Relaxed structures: Ir7Pt

One point defect at a time was put into Ir7Pt: Ir vacancy (next to 12 Ir); Ir vacancy (next to 10 Ir and 2 Pt); Ir-on-Pt antisite. The perfect cell has 32 atoms. Its lattice was held, and the atoms relaxed.

Ir7Pt (Fm-3m), relaxed in LDA (VASP):
{"group": "Fm-3m", "cell": {"a": 7.667}, "sites": [["Ir", "4a", 0, 0, 0], ["Ir", "24d", 0, 0.25, 0.25], ["Pt", "4b", 0, 0, 0.5]]}

Ir7Pt (Fm-3m), relaxed in r2SCAN+SOC (our DFT code):
{"group": "Fm-3m", "cell": {"a": 7.715}, "sites": [["Ir", "4a", 0, 0, 0], ["Ir", "24d", 0, 0.25, 0.25], ["Pt", "4b", 0, 0, 0.5]]}

A neutral Ir vacancy (next to 12 Ir) in Ir7Pt (Fm-3m), 32-atom cell, relaxed in r2SCAN (our DFT code):
{"group": "Pm-3m", "cell": {"a": 7.712}, "sites": [["Ir", "3c", 0, 0.5, 0.5], ["Ir", "12i", 0, 0.2492, 0.2492], ["Ir", "12j", 0.2499, 0.2499, 0.5], ["Pt", "1b", 0.5, 0.5, 0.5], ["Pt", "3d", 0, 0, 0.5]]}

A neutral Ir vacancy (next to 12 Ir) in Ir7Pt (Fm-3m), 32-atom cell, relaxed in PBEsol (our DFT code):
{"group": "Pm-3m", "cell": {"a": 7.682}, "sites": [["Ir", "3c", 0, 0.5, 0.5], ["Ir", "12i", 0, 0.2492, 0.2492], ["Ir", "12j", 0.2499, 0.2499, 0.5], ["Pt", "1b", 0.5, 0.5, 0.5], ["Pt", "3d", 0, 0, 0.5]]}

A neutral Ir vacancy (next to 12 Ir) in Ir7Pt (Fm-3m), 32-atom cell, relaxed in LDA (VASP):
{"group": "Pm-3m", "cell": {"a": 7.667}, "sites": [["Ir", "3c", 0, 0.5, 0.5], ["Ir", "12i", 0, 0.249, 0.249], ["Ir", "12j", 0.2499, 0.2499, 0.5], ["Pt", "1b", 0.5, 0.5, 0.5], ["Pt", "3d", 0, 0, 0.5]]}

A neutral Ir vacancy (next to 12 Ir) in Ir7Pt (Fm-3m), 32-atom cell, relaxed in r2SCAN+SOC (our DFT code):
{"group": "Pm-3m", "cell": {"a": 7.715}, "sites": [["Ir", "3c", 0, 0.5, 0.5], ["Ir", "12i", 0, 0.249, 0.249], ["Ir", "12j", 0.2499, 0.2499, 0.5], ["Pt", "1b", 0.5, 0.5, 0.5], ["Pt", "3d", 0, 0, 0.5]]}

A neutral Ir vacancy (next to 10 Ir and 2 Pt) in Ir7Pt (Fm-3m), 32-atom cell, relaxed in r2SCAN (our DFT code):
{"group": "Cmmm", "cell": {"a": 10.906, "b": 10.906, "c": 7.712}, "sites": [["Ir", "2b", 0, 0.5, 0], ["Ir", "2c", 0, 0.5, 0.5], ["Ir", "2d", 0, 0, 0.5], ["Ir", "4e", 0.25, 0.25, 0], ["Ir", "4f", 0.25, 0.25, 0.5], ["Ir", "4h", 0.2498, 0.5, 0.5], ["Ir", "4i", 0, 0.2519, 0], ["Ir", "16r", 0.1236, 0.1254, 0.2496], ["Ir", "16r", 0.1256, 0.3759, 0.2485], ["Pt", "4g", 0.2407, 0, 0], ["Pt", "4j", 0, 0.25, 0.5]]}

A neutral Ir vacancy (next to 10 Ir and 2 Pt) in Ir7Pt (Fm-3m), 32-atom cell, relaxed in PBEsol (our DFT code):
{"group": "Cmmm", "cell": {"a": 10.864, "b": 10.864, "c": 7.682}, "sites": [["Ir", "2b", 0, 0.5, 0], ["Ir", "2c", 0, 0.5, 0.5], ["Ir", "2d", 0, 0, 0.5], ["Ir", "4e", 0.25, 0.25, 0], ["Ir", "4f", 0.25, 0.25, 0.5], ["Ir", "4h", 0.2499, 0.5, 0.5], ["Ir", "4i", 0, 0.2512, 0], ["Ir", "16r", 0.1237, 0.1251, 0.2494], ["Ir", "16r", 0.1256, 0.3758, 0.2487], ["Pt", "4g", 0.2421, 0, 0], ["Pt", "4j", 0, 0.2501, 0.5]]}

A neutral Ir vacancy (next to 10 Ir and 2 Pt) in Ir7Pt (Fm-3m), 32-atom cell, relaxed in LDA (VASP):
{"group": "Cmmm", "cell": {"a": 10.843, "b": 10.843, "c": 7.667}, "sites": [["Ir", "2b", 0, 0.5, 0], ["Ir", "2c", 0, 0.5, 0.5], ["Ir", "2d", 0, 0, 0.5], ["Ir", "4e", 0.25, 0.25, 0], ["Ir", "4f", 0.25, 0.25, 0.5], ["Ir", "4h", 0.2499, 0.5, 0.5], ["Ir", "4i", 0, 0.251, 0], ["Ir", "16r", 0.1236, 0.125, 0.2492], ["Ir", "16r", 0.1256, 0.3757, 0.2487], ["Pt", "4g", 0.2422, 0, 0], ["Pt", "4j", 0, 0.2501, 0.5]]}

A neutral Ir vacancy (next to 10 Ir and 2 Pt) in Ir7Pt (Fm-3m), 32-atom cell, relaxed in r2SCAN+SOC (our DFT code):
{"group": "Cmmm", "cell": {"a": 10.911, "b": 10.911, "c": 7.715}, "sites": [["Ir", "2b", 0, 0.5, 0], ["Ir", "2c", 0, 0.5, 0.5], ["Ir", "2d", 0, 0, 0.5], ["Ir", "4e", 0.25, 0.25, 0], ["Ir", "4f", 0.25, 0.25, 0.5], ["Ir", "4h", 0.2497, 0.5, 0.5], ["Ir", "4i", 0, 0.2515, 0], ["Ir", "16r", 0.1235, 0.1252, 0.2494], ["Ir", "16r", 0.1256, 0.3759, 0.2486], ["Pt", "4g", 0.241, 0, 0], ["Pt", "4j", 0, 0.2501, 0.5]]}

A neutral Ir-on-Pt antisite in Ir7Pt (Fm-3m), 32-atom cell, relaxed in r2SCAN (our DFT code):
{"group": "Pm-3m", "cell": {"a": 7.712}, "sites": [["Ir", "1a", 0, 0, 0], ["Ir", "1b", 0.5, 0.5, 0.5], ["Ir", "3c", 0, 0.5, 0.5], ["Ir", "12i", 0, 0.2502, 0.2502], ["Ir", "12j", 0.2521, 0.2521, 0.5], ["Pt", "3d", 0, 0, 0.5]]}

A neutral Ir-on-Pt antisite in Ir7Pt (Fm-3m), 32-atom cell, relaxed in PBEsol (our DFT code):
{"group": "Pm-3m", "cell": {"a": 7.682}, "sites": [["Ir", "1a", 0, 0, 0], ["Ir", "1b", 0.5, 0.5, 0.5], ["Ir", "3c", 0, 0.5, 0.5], ["Ir", "12i", 0, 0.2502, 0.2502], ["Ir", "12j", 0.252, 0.252, 0.5], ["Pt", "3d", 0, 0, 0.5]]}

A neutral Ir-on-Pt antisite in Ir7Pt (Fm-3m), 32-atom cell, relaxed in LDA (VASP):
{"group": "Pm-3m", "cell": {"a": 7.667}, "sites": [["Ir", "1a", 0, 0, 0], ["Ir", "1b", 0.5, 0.5, 0.5], ["Ir", "3c", 0, 0.5, 0.5], ["Ir", "12i", 0, 0.2502, 0.2502], ["Ir", "12j", 0.2518, 0.2518, 0.5], ["Pt", "3d", 0, 0, 0.5]]}

A neutral Ir-on-Pt antisite in Ir7Pt (Fm-3m), 32-atom cell, relaxed in r2SCAN+SOC (our DFT code):
{"group": "Pm-3m", "cell": {"a": 7.715}, "sites": [["Ir", "1a", 0, 0, 0], ["Ir", "1b", 0.5, 0.5, 0.5], ["Ir", "3c", 0, 0.5, 0.5], ["Ir", "12i", 0, 0.2502, 0.2502], ["Ir", "12j", 0.252, 0.252, 0.5], ["Pt", "3d", 0, 0, 0.5]]}
